Relaxed structures from a DFT study of Cr on Ti's site in TiO2 (P42/mnm)

They can include metastable forms and reference structures, such as a clean host or a free molecule. Learned potentials proposed many of the starting structures, and made any amorphous part.

A periodic cell (CrO52Ti25, charge +2), relaxed in r2SCAN:
78
Lattice="9.1927 0 -2.9531 0 4.5963 -8.8593 4.5963 9.1927 0" pbc="T T T"
O 8.335 5.44 -10.515
O 10.109 12.887 -10.352
Ti 6.765 7.005 -10.338
O 10.09 8.308 -10.329
O 8.287 10.096 -10.342
Ti 11.404 11.429 -10.247
Ti 4.608 4.581 -8.86
O 1.381 5.993 -8.868
O 6.023 5.983 -8.883
O 10.576 5.994 -8.876
O 3.187 7.795 -8.865
O 7.798 7.776 -8.877
Ti 9.104 9.189 -8.853
O 5.992 10.587 -8.856
O 7.806 12.383 -8.863
O 12.402 12.388 -8.878
Ti 9.276 4.519 -8.814
Ti 4.547 9.179 -8.827
O 10.588 10.592 -8.827
O 5.468 12.926 -7.491
O 5.501 3.702 -7.37
O 3.706 5.504 -7.401
O 8.297 5.472 -7.411
Ti 6.912 6.849 -7.372
Ti 2.236 6.853 -7.439
Ti 11.518 6.985 -7.448
O 5.492 8.3 -7.386
O 10.084 8.302 -7.389
O 3.691 10.104 -7.381
O 8.289 10.097 -7.37
Ti 6.859 11.513 -7.401
O 12.907 10.086 -7.347
Ti 11.566 11.463 -7.331
Ti 4.577 4.611 -5.961
O 3.173 3.221 -5.911
O 7.808 3.184 -5.871
Ti 9.167 4.59 -5.882
O 5.998 5.999 -5.904
O 10.572 6 -5.924
O 3.195 7.81 -5.917
O 7.804 7.784 -5.909
Ti 4.614 9.214 -5.928
Ti 9.193 9.176 -5.923
O 5.975 10.619 -5.917
O 10.622 10.584 -5.878
Ti 11.381 6.846 -4.511
Ti 2.366 2.277 -4.43
Ti 6.753 2.404 -4.4
O 0.895 3.688 -4.431
O 5.469 3.73 -4.415
O 10.095 3.711 -4.437
O 3.677 5.524 -4.444
O 8.291 5.499 -4.426
Ti 6.928 6.855 -4.417
O 5.504 8.296 -4.424
O 10.099 8.297 -4.415
O 8.292 10.094 -4.437
O 8.335 0.845 -4.245
O 3.183 3.212 -2.963
Ti 4.477 4.696 -2.958
Ti 4.69 9.11 -2.978
Cr 13.546 9.15 -2.951
O 1.387 1.384 -2.94
O 5.979 1.418 -2.949
O 7.796 3.193 -2.95
Ti 9.216 4.556 -2.933
O 5.964 6.029 -2.944
O 10.607 6.017 -2.948
O 3.194 7.811 -2.932
O 7.772 7.814 -2.944
O 12.452 7.866 -2.947
Ti 9.174 9.178 -2.941
O 3.705 0.899 -1.474
Ti 2.275 2.261 -1.466
O 5.471 3.726 -1.492
O 3.674 5.526 -1.457
Ti 6.873 6.892 -1.454
O 5.459 8.322 -1.367

A periodic cell (CrO52Ti25, atomic moments summing to 1.9 μB), relaxed in r2SCAN:
78
Lattice="9.1927 0 -2.9531 0 4.5963 -8.8593 4.5963 9.1927 0" pbc="T T T"
O 8.312 5.475 -10.401
Ti 6.899 6.888 -10.349
O 10.096 8.293 -10.341
O 8.3 10.098 -10.337
Ti 11.512 11.505 -10.338
O 10.098 12.892 -10.338
Cr 0.01 4.606 -8.857
Ti 4.595 4.601 -8.855
Ti 9.214 4.576 -8.886
O 1.353 5.947 -8.856
O 6.01 5.986 -8.867
O 10.575 5.996 -8.858
O 3.181 7.774 -8.86
O 7.808 7.783 -8.87
Ti 4.598 9.186 -8.853
Ti 9.192 9.204 -8.858
O 5.994 10.582 -8.86
O 10.601 10.597 -8.865
O 7.798 12.388 -8.861
O 12.394 12.404 -8.858
O 0.907 3.691 -7.391
O 5.496 3.696 -7.382
O 3.696 5.495 -7.383
O 8.298 5.496 -7.387
Ti 2.292 6.89 -7.376
Ti 6.911 6.888 -7.39
O 5.495 8.286 -7.385
O 10.101 8.296 -7.383
O 3.701 10.091 -7.382
O 8.296 10.089 -7.386
O 12.89 10.091 -7.376
Ti 6.879 11.51 -7.385
Ti 11.493 11.487 -7.382
O 3.201 3.193 -5.905
O 7.799 3.202 -5.908
Ti 4.607 4.595 -5.899
Ti 9.185 4.607 -5.916
O 5.997 5.994 -5.905
O 10.594 6.002 -5.9
O 3.199 7.785 -5.911
O 7.796 7.794 -5.906
Ti 4.601 9.187 -5.893
Ti 9.194 9.194 -5.913
O 5.993 10.588 -5.904
O 10.592 10.594 -5.906
Ti 2.304 2.292 -4.435
Ti 6.92 2.28 -4.429
O 0.901 3.697 -4.436
O 5.497 3.7 -4.425
O 10.092 3.697 -4.428
O 3.691 5.491 -4.428
O 8.297 5.504 -4.426
Ti 2.3 6.89 -4.424
Ti 6.886 6.907 -4.427
Ti 11.51 6.9 -4.427
O 5.494 8.293 -4.424
O 10.096 8.294 -4.429
O 8.296 10.092 -4.43
O 12.888 10.101 -4.419
O 1.398 1.384 -2.953
O 5.993 1.4 -2.953
O 7.798 3.206 -2.952
Ti 4.606 4.589 -2.953
Ti 9.198 4.597 -2.957
O 10.611 6.015 -2.952
O 3.214 7.793 -2.956
O 12.437 7.836 -2.955
Ti 9.195 9.185 -2.954
O 3.19 3.191 -2.946
O 5.985 6.003 -2.944
O 7.783 7.803 -2.945
Ti 4.588 9.205 -2.918
O 3.693 0.897 -1.473
Ti 2.291 2.295 -1.483
O 5.493 3.69 -1.475
O 3.698 5.495 -1.472
Ti 6.892 6.892 -1.464
O 5.477 8.308 -1.415

A periodic cell (CrO52Ti25, charge -2), relaxed in r2SCAN:
78
Lattice="9.1927 0 -2.9531 0 4.5963 -8.8593 4.5963 9.1927 0" pbc="T T T"
Cr 9.195 4.602 -11.792
O 8.26 5.54 -10.364
Ti 6.903 6.894 -10.33
O 10.099 8.285 -10.337
O 8.317 10.087 -10.339
Ti 11.503 11.489 -10.333
O 10.106 12.901 -10.332
Ti 9.195 4.59 -9.025
O 1.391 5.985 -8.869
O 10.589 5.99 -8.857
Ti 9.194 9.203 -8.878
O 6.018 10.566 -8.851
O 10.599 10.599 -8.855
O 7.827 12.377 -8.853
O 12.405 12.404 -8.872
Ti 4.607 4.591 -8.847
O 5.989 6.006 -8.842
O 3.195 7.793 -8.841
O 7.796 7.806 -8.843
Ti 4.624 9.203 -8.806
O 5.504 3.71 -7.374
O 3.689 5.493 -7.375
O 8.292 5.505 -7.387
Ti 2.274 6.882 -7.369
Ti 6.916 6.885 -7.372
O 5.491 8.294 -7.363
O 10.106 8.29 -7.38
O 3.7 10.106 -7.371
O 8.313 10.084 -7.378
O 12.888 10.105 -7.369
Ti 6.896 11.497 -7.364
Ti 11.525 11.476 -7.368
O 5.543 12.853 -7.417
Ti 9.195 4.61 -5.984
O 3.209 3.194 -5.881
O 7.8 3.211 -5.916
Ti 4.601 4.593 -5.89
O 5.995 6 -5.897
O 10.6 6.005 -5.905
O 3.201 7.798 -5.9
O 7.803 7.798 -5.9
Ti 9.194 9.197 -5.91
O 6 10.587 -5.885
O 10.591 10.601 -5.92
Ti 4.6 9.183 -5.822
O 8.264 0.941 -4.386
Ti 2.274 2.316 -4.41
Ti 6.902 2.293 -4.417
O 0.911 3.692 -4.429
O 5.493 3.714 -4.422
O 10.102 3.698 -4.43
O 3.692 5.51 -4.422
O 8.307 5.506 -4.437
Ti 2.308 6.905 -4.408
Ti 6.876 6.909 -4.413
Ti 11.512 6.909 -4.401
O 5.506 8.295 -4.411
O 10.108 8.303 -4.424
O 8.295 10.087 -4.426
O 3.202 3.202 -2.952
O 7.78 3.23 -2.951
Ti 9.174 4.602 -2.999
O 6 5.994 -2.952
O 7.81 7.795 -2.955
O 1.396 1.393 -2.927
O 5.973 1.424 -2.948
Ti 4.602 4.596 -2.924
O 10.603 6.006 -2.948
O 3.209 7.806 -2.94
O 12.411 7.817 -2.947
Ti 9.189 9.21 -2.95
Ti 4.61 9.211 -2.774
O 3.697 0.9 -1.468
O 5.48 3.711 -1.463
O 3.697 5.511 -1.465
Ti 6.9 6.913 -1.454
Ti 2.303 2.325 -1.441
O 5.534 8.262 -1.43

A periodic cell (CrO52Ti25, charge -2, atomic moments summing to 3.6 μB), relaxed in r2SCAN:
78
Lattice="9.1927 0 -2.9531 0 4.5963 -8.8593 4.5963 9.1927 0" pbc="T T T"
Ti 11.506 11.502 -10.359
O 8.287 5.506 -10.315
Ti 6.909 6.875 -10.342
O 10.089 8.297 -10.333
O 8.298 10.096 -10.339
O 10.091 12.892 -10.332
Cr 0.002 4.596 -8.859
Ti 4.6 4.594 -8.855
Ti 9.19 4.59 -8.917
O 1.4 5.991 -8.859
O 5.995 5.999 -8.853
O 10.591 5.992 -8.854
O 3.196 7.789 -8.859
O 7.789 7.802 -8.857
Ti 9.198 9.209 -8.871
O 6 10.583 -8.862
O 10.59 10.597 -8.858
O 7.792 12.386 -8.859
O 12.388 12.398 -8.853
Ti 4.6 9.187 -8.834
O 0.903 3.684 -7.362
O 5.496 3.697 -7.384
O 3.699 5.493 -7.378
O 8.293 5.504 -7.377
Ti 2.276 6.875 -7.39
Ti 6.912 6.897 -7.385
O 5.497 8.29 -7.381
O 10.093 8.294 -7.382
O 3.701 10.091 -7.379
O 8.291 10.092 -7.38
O 12.89 10.096 -7.384
Ti 6.879 11.498 -7.372
Ti 11.499 11.485 -7.39
O 3.205 3.189 -5.906
O 7.793 3.209 -5.91
Ti 4.598 4.594 -5.9
Ti 9.211 4.608 -5.941
O 6.001 5.991 -5.906
O 10.596 5.996 -5.904
O 3.199 7.793 -5.907
O 7.793 7.797 -5.905
Ti 4.582 9.181 -5.871
Ti 9.199 9.194 -5.913
O 6.001 10.58 -5.901
O 10.589 10.598 -5.905
Ti 2.295 2.303 -4.422
Ti 6.916 2.291 -4.44
O 0.904 3.693 -4.427
O 5.503 3.696 -4.431
O 10.092 3.697 -4.432
O 3.701 5.494 -4.43
O 8.297 5.498 -4.43
Ti 2.301 6.893 -4.43
Ti 6.883 6.892 -4.427
Ti 11.518 6.913 -4.422
O 5.5 8.284 -4.434
O 10.094 8.295 -4.433
O 8.298 10.091 -4.427
O 12.891 10.105 -4.45
O 1.405 1.391 -2.958
O 6.001 1.403 -2.953
O 3.203 3.192 -2.953
Ti 9.192 4.601 -2.977
O 6.004 5.986 -2.954
O 10.597 5.999 -2.952
O 3.202 7.796 -2.958
O 7.798 7.79 -2.958
O 12.394 7.798 -2.952
Ti 9.192 9.193 -2.957
O 7.793 3.205 -2.949
Ti 4.595 4.579 -2.941
Ti 4.604 9.197 -2.895
O 3.703 0.897 -1.479
Ti 2.286 2.286 -1.455
O 5.495 3.693 -1.472
O 3.705 5.491 -1.479
Ti 6.883 6.911 -1.469
O 5.506 8.282 -1.496

A periodic cell (CrO52Ti25, charge -1, atomic moments summing to 2.7 μB), relaxed in r2SCAN:
78
Lattice="9.1927 0 -2.9531 0 4.5963 -8.8593 4.5963 9.1927 0" pbc="T T T"
Ti 11.515 11.506 -10.354
O 8.286 5.503 -10.314
Ti 6.926 6.862 -10.337
O 10.093 8.296 -10.336
O 8.296 10.093 -10.339
O 10.093 12.891 -10.333
Cr 0.002 4.597 -8.858
Ti 4.594 4.6 -8.856
Ti 9.196 4.591 -8.898
O 1.4 5.996 -8.858
O 5.991 5.997 -8.853
O 10.592 5.996 -8.855
O 3.197 7.79 -8.858
O 7.793 7.8 -8.856
Ti 4.603 9.184 -8.85
Ti 9.19 9.214 -8.866
O 5.997 10.59 -8.859
O 10.591 10.596 -8.859
O 7.794 12.387 -8.858
O 12.391 12.391 -8.857
O 0.908 3.688 -7.362
O 5.497 3.698 -7.384
O 3.699 5.494 -7.379
O 8.292 5.5 -7.38
Ti 2.279 6.882 -7.393
Ti 6.906 6.894 -7.385
O 5.497 8.293 -7.381
O 10.095 8.295 -7.383
O 3.698 10.09 -7.379
O 8.293 10.091 -7.382
O 12.888 10.094 -7.383
Ti 6.867 11.513 -7.376
Ti 11.495 11.482 -7.386
O 3.206 3.194 -5.902
O 7.797 3.203 -5.912
Ti 4.604 4.593 -5.898
Ti 9.202 4.603 -5.927
O 5.997 5.994 -5.905
O 10.595 5.998 -5.906
O 3.198 7.791 -5.907
O 7.797 7.794 -5.906
Ti 4.587 9.187 -5.883
Ti 9.196 9.194 -5.913
O 5.996 10.586 -5.899
O 10.588 10.595 -5.91
Ti 2.301 2.304 -4.428
Ti 6.928 2.274 -4.435
O 0.905 3.695 -4.429
O 5.5 3.697 -4.429
O 10.095 3.699 -4.432
O 3.698 5.494 -4.43
O 8.297 5.495 -4.431
Ti 2.302 6.893 -4.428
Ti 6.888 6.897 -4.429
Ti 11.516 6.904 -4.419
O 5.501 8.288 -4.431
O 10.094 8.295 -4.432
O 8.296 10.091 -4.428
O 12.886 10.101 -4.45
O 1.401 1.398 -2.955
O 5.999 1.401 -2.954
O 3.201 3.192 -2.952
O 7.796 3.198 -2.952
Ti 9.192 4.602 -2.96
O 5.999 5.988 -2.956
O 10.596 5.999 -2.953
O 3.202 7.793 -2.957
O 7.802 7.791 -2.958
O 12.393 7.793 -2.954
Ti 9.197 9.188 -2.955
Ti 4.603 4.575 -2.945
Ti 4.605 9.193 -2.91
O 3.7 0.898 -1.479
Ti 2.28 2.285 -1.459
O 5.496 3.696 -1.472
O 3.7 5.493 -1.476
Ti 6.869 6.92 -1.475
O 5.508 8.285 -1.496

A periodic cell (CrO52Ti25, charge +1, atomic moments summing to 1 μB), relaxed in r2SCAN:
78
Lattice="9.1927 0 -2.9531 0 4.5963 -8.8593 4.5963 9.1927 0" pbc="T T T"
O 8.31 5.479 -10.417
Ti 6.854 6.92 -10.325
O 10.087 8.31 -10.333
O 8.289 10.106 -10.329
O 10.102 12.893 -10.343
Ti 11.413 11.407 -10.248
Ti 9.182 4.619 -8.86
O 1.374 5.987 -8.863
O 6.007 5.992 -8.862
O 10.579 6.007 -8.859
O 3.182 7.794 -8.859
O 7.797 7.786 -8.859
Ti 4.536 9.171 -8.852
O 5.987 10.601 -8.851
O 7.796 12.394 -8.855
O 12.384 12.397 -8.871
Ti 4.593 4.582 -8.841
Ti 9.137 9.166 -8.846
O 10.583 10.595 -8.83
O 0.868 3.742 -7.453
O 5.498 3.707 -7.368
O 3.7 5.504 -7.384
O 8.281 5.497 -7.388
Ti 2.231 6.853 -7.432
Ti 6.878 6.873 -7.357
O 5.493 8.304 -7.38
O 10.086 8.306 -7.377
O 3.687 10.111 -7.381
O 8.286 10.102 -7.375
O 12.887 10.104 -7.364
Ti 6.851 11.511 -7.396
Ti 11.544 11.507 -7.34
O 3.178 3.223 -5.907
O 7.804 3.194 -5.881
Ti 4.582 4.602 -5.911
Ti 9.196 4.56 -5.913
O 5.989 6.008 -5.894
O 10.576 5.998 -5.925
O 3.197 7.811 -5.917
O 7.791 7.802 -5.901
Ti 4.635 9.199 -5.904
Ti 9.175 9.204 -5.912
O 5.977 10.619 -5.912
O 10.609 10.594 -5.886
Ti 11.392 6.828 -4.516
Ti 2.348 6.97 -4.49
Ti 2.339 2.317 -4.428
Ti 6.845 2.296 -4.396
O 0.883 3.704 -4.445
O 5.489 3.711 -4.415
O 10.09 3.715 -4.429
O 3.69 5.517 -4.426
O 8.295 5.511 -4.427
Ti 6.922 6.877 -4.416
O 5.491 8.308 -4.413
O 10.096 8.299 -4.415
O 8.286 10.105 -4.428
O 8.312 0.883 -4.337
O 3.182 3.213 -2.952
Ti 4.563 4.616 -2.953
Ti 9.18 4.57 -2.952
Cr 13.618 9.072 -2.957
O 1.383 1.403 -2.947
O 5.983 1.415 -2.943
O 7.786 3.215 -2.943
O 5.976 6.022 -2.938
O 10.604 6.026 -2.948
O 3.188 7.807 -2.933
O 7.773 7.816 -2.938
O 12.458 7.873 -2.947
Ti 4.613 9.187 -2.946
Ti 9.184 9.167 -2.938
O 3.697 0.904 -1.471
Ti 2.275 2.24 -1.466
O 5.483 3.708 -1.473
O 3.682 5.52 -1.459
Ti 6.882 6.88 -1.456
O 5.459 8.331 -1.397

A periodic cell (CrO52Ti25, charge +1, atomic moments summing to 1 μB), relaxed in r2SCAN:
78
Lattice="9.1927 0 -2.9531 0 4.5963 -8.8593 4.5963 9.1927 0" pbc="T T T"
O 8.315 5.472 -10.403
Ti 6.889 6.901 -10.345
O 10.097 8.288 -10.342
O 8.3 10.098 -10.334
Ti 11.498 11.502 -10.324
O 10.099 12.894 -10.342
Cr 0.026 4.622 -8.856
Ti 4.596 4.603 -8.859
Ti 9.193 4.589 -8.857
O 1.317 5.914 -8.855
O 6.013 5.983 -8.867
O 10.583 5.986 -8.868
O 3.175 7.764 -8.86
O 7.808 7.783 -8.869
Ti 4.59 9.195 -8.857
Ti 9.193 9.192 -8.858
O 5.99 10.582 -8.859
O 10.605 10.599 -8.868
O 7.8 12.387 -8.861
O 12.405 12.399 -8.865
O 5.474 12.91 -7.45
O 5.501 3.692 -7.376
O 3.692 5.493 -7.39
O 8.3 5.492 -7.385
Ti 2.314 6.91 -7.355
Ti 6.896 6.895 -7.39
Ti 11.485 6.884 -7.369
O 5.492 8.286 -7.385
O 10.098 8.292 -7.385
O 3.697 10.089 -7.39
O 8.299 10.094 -7.385
O 12.894 10.086 -7.375
Ti 6.905 11.492 -7.402
Ti 11.49 11.487 -7.369
O 3.179 3.207 -5.917
O 7.812 3.184 -5.894
Ti 4.604 4.604 -5.905
Ti 9.186 4.592 -5.902
O 5.995 5.995 -5.905
O 10.599 6.001 -5.891
O 3.193 7.786 -5.91
O 7.797 7.793 -5.908
Ti 4.604 9.202 -5.906
Ti 9.196 9.184 -5.906
O 5.98 10.602 -5.919
O 10.61 10.581 -5.897
Ti 2.299 2.291 -4.453
Ti 6.894 2.297 -4.415
O 0.899 3.701 -4.437
O 5.491 3.692 -4.429
O 10.096 3.693 -4.419
O 3.693 5.493 -4.426
O 8.299 5.5 -4.426
Ti 6.901 6.898 -4.43
Ti 11.505 6.899 -4.426
O 5.494 8.296 -4.426
O 10.095 8.296 -4.423
O 8.289 10.097 -4.436
O 12.909 10.064 -4.36
O 5.99 1.4 -2.952
O 7.801 3.204 -2.955
Ti 4.61 4.607 -2.953
Ti 9.207 4.591 -2.952
O 10.614 6.021 -2.951
O 12.465 7.861 -2.956
Ti 9.196 9.185 -2.952
O 1.388 1.391 -2.944
O 3.188 3.189 -2.949
O 5.986 6.003 -2.946
O 3.209 7.802 -2.948
O 7.778 7.806 -2.945
Ti 4.605 9.19 -2.949
O 3.688 0.896 -1.467
Ti 2.316 2.309 -1.51
O 5.492 3.689 -1.479
O 3.697 5.495 -1.472
Ti 6.903 6.883 -1.47
O 5.475 8.311 -1.41

A periodic cell (CrO128Ti63, charge +2), relaxed in r2SCAN:
192
Lattice="-9.1927 -9.1927 0 9.1927 -9.1927 0 0 -9.1927 11.8124" pbc="T T T"
O -1.414 -15.194 -0.001
Ti -0.006 -13.786 0.001
O -6.011 -10.583 0
Ti -4.602 -9.183 0.002
Ti -0.021 -9.178 -0.001
Ti 4.581 -9.193 0.001
Ti -0.028 -4.59 0.002
Ti 4.468 -4.484 0
O 1.381 -3.193 -0.001
O -0.88 -17.536 1.296
Ti 2.227 -16.144 1.444
O -8.349 -10.06 1.369
Ti -2.432 -15.964 1.471
O -3.734 -14.656 1.459
O 0.887 -14.687 1.475
O -5.533 -12.865 1.493
O -0.921 -12.891 1.474
O 3.682 -12.89 1.472
Ti -2.313 -11.488 1.466
Ti 2.287 -11.488 1.47
Ti -6.95 -11.443 1.466
O -3.712 -10.088 1.479
O 0.888 -10.086 1.472
O 5.496 -10.096 1.461
O -5.509 -8.289 1.476
O -0.912 -8.288 1.476
O 3.685 -8.288 1.477
Ti -2.311 -6.888 1.476
Ti 2.281 -6.889 1.466
O -3.715 -5.492 1.478
O 0.882 -5.487 1.479
O -0.926 -3.682 1.468
Ti 6.783 -11.584 1.563
O -3.185 -16.998 2.92
O 1.359 -17.009 2.938
O -1.4 -15.209 2.925
Ti -0.005 -13.784 2.947
Ti 4.501 -13.836 2.939
O -7.83 -12.359 2.944
O -3.22 -12.388 2.949
O -6.037 -10.566 2.947
O -1.41 -10.587 2.949
O 3.19 -10.591 2.949
O 7.781 -10.584 2.919
Ti 0.002 -9.199 2.932
O 3.186 -5.985 2.948
Ti 0.056 -18.478 3
O 3.17 -15.196 2.954
Ti -4.623 -13.783 2.994
O 1.384 -12.384 2.951
O 5.968 -12.396 2.978
Ti -4.612 -9.185 2.95
Ti 4.579 -9.196 2.955
O -3.21 -7.788 2.956
O 1.386 -7.788 2.951
O -1.415 -5.986 2.955
Ti -0.015 -4.592 2.957
O 0.884 -19.293 4.424
O -0.902 -17.505 4.392
O 3.678 -17.479 4.432
Ti -2.281 -16.115 4.414
Ti 2.283 -16.085 4.432
O -3.707 -14.69 4.419
O 0.885 -14.691 4.426
O 5.481 -14.69 4.424
O -5.509 -12.887 4.433
O -0.92 -12.892 4.424
O 3.681 -12.893 4.433
O 8.276 -12.88 4.434
Ti -6.877 -11.517 4.43
Ti -2.317 -11.494 4.398
Ti 2.283 -11.486 4.431
O -3.715 -10.092 4.429
O 0.886 -10.083 4.433
O 5.489 -10.088 4.427
O -0.913 -8.287 4.426
O 3.692 -8.284 4.42
Ti -2.318 -6.885 4.428
Ti 2.289 -6.884 4.417
O 0.89 -5.485 4.425
Ti 6.909 -11.458 4.474
O 1.384 -21.578 5.902
O -1.407 -19.773 5.914
O 3.18 -19.778 5.901
Ti 4.589 -18.378 5.905
Ti -0.025 -18.341 5.947
O -3.202 -16.989 5.894
O 1.38 -16.985 5.907
O 5.99 -16.987 5.914
O -6.009 -15.187 5.91
O -1.406 -15.196 5.893
O 3.184 -15.186 5.897
O 7.787 -15.196 5.917
Ti -4.577 -13.801 5.934
Ti -0.018 -13.785 5.903
Ti 4.616 -13.801 5.874
Ti 9.172 -13.788 5.913
O -3.207 -12.384 5.907
O 1.384 -12.385 5.906
O 5.986 -12.384 5.902
O -1.407 -10.579 5.894
O 3.18 -10.586 5.909
Ti 4.585 -9.189 5.91
Ti -0.024 -9.146 5.863
O 1.38 -7.792 5.901
Ti -2.286 -11.449 7.335
O -0.919 -22.085 7.388
Ti -2.313 -20.687 7.41
Ti 2.281 -20.679 7.373
O -3.715 -19.286 7.383
O 0.885 -19.277 7.376
O -5.514 -17.48 7.379
O -0.913 -17.48 7.382
O 3.693 -17.475 7.391
Ti -6.909 -16.084 7.37
Ti -2.318 -16.079 7.378
Ti 2.284 -16.072 7.383
Ti 6.913 -16.117 7.398
O -8.307 -14.691 7.385
O -3.713 -14.692 7.385
O 0.891 -14.678 7.385
O 5.486 -14.689 7.39
O -5.512 -12.894 7.376
O -0.916 -12.88 7.379
O 3.684 -12.887 7.376
Ti 2.314 -11.52 7.382
O -3.703 -10.086 7.384
O 0.885 -10.1 7.385
O -0.902 -8.311 7.416
Ti 4.573 -13.783 8.815
O -3.225 -12.395 8.832
Ti 0.059 -9.284 8.809
Ti -0.005 -22.982 8.869
O -3.219 -21.582 8.861
O 1.384 -21.578 8.857
O -1.41 -19.781 8.861
O 3.19 -19.784 8.858
Ti -4.612 -18.381 8.863
Ti 0 -18.392 8.88
Ti 4.57 -18.379 8.86
O -7.834 -17.009 8.871
O -3.21 -16.982 8.852
O 1.386 -16.981 8.855
O 6.009 -16.998 8.89
O -6.023 -15.197 8.857
O -1.415 -15.18 8.853
O 3.186 -15.177 8.859
O 7.792 -15.209 8.885
Ti -4.692 -13.837 8.868
Ti -0.022 -13.779 8.86
O 1.363 -12.358 8.867
O -1.411 -10.583 8.89
O 3.156 -10.567 8.864
Ti -2.414 -11.576 10.245
O 0.887 -23.879 10.336
O -0.921 -22.084 10.337
O 3.681 -22.083 10.336
Ti -2.313 -20.681 10.341
Ti 2.287 -20.681 10.332
O -3.712 -19.282 10.332
O 0.887 -19.28 10.336
O 5.496 -19.287 10.349
O -5.509 -17.482 10.335
O -0.912 -17.481 10.332
O 3.685 -17.48 10.334
Ti -2.313 -16.081 10.328
Ti 2.276 -16.075 10.332
Ti 6.76 -15.964 10.343
O -3.715 -14.685 10.33
O 0.882 -14.68 10.333
O 5.458 -14.656 10.35
O -0.925 -12.875 10.342
O 3.66 -12.864 10.316
Ti 2.246 -11.448 10.347
Ti -6.96 -16.147 10.363
O 0.843 -10.059 10.441
O 8.312 -17.535 10.512
O 1.366 -26.19 11.81
O 3.174 -24.391 11.811
O -3.231 -21.57 11.81
O 1.384 -21.578 11.81
O 5.993 -21.569 11.809
O -1.413 -19.781 11.811
O 3.182 -19.78 11.81
O 7.832 -19.715 11.811
Cr 8.917 -18.429 11.809
O -3.209 -16.982 11.81
O 1.384 -16.981 11.809
O 5.969 -16.966 11.811
O -1.415 -15.184 11.81
O 3.176 -15.165 11.81
Ti -4.636 -13.834 11.81
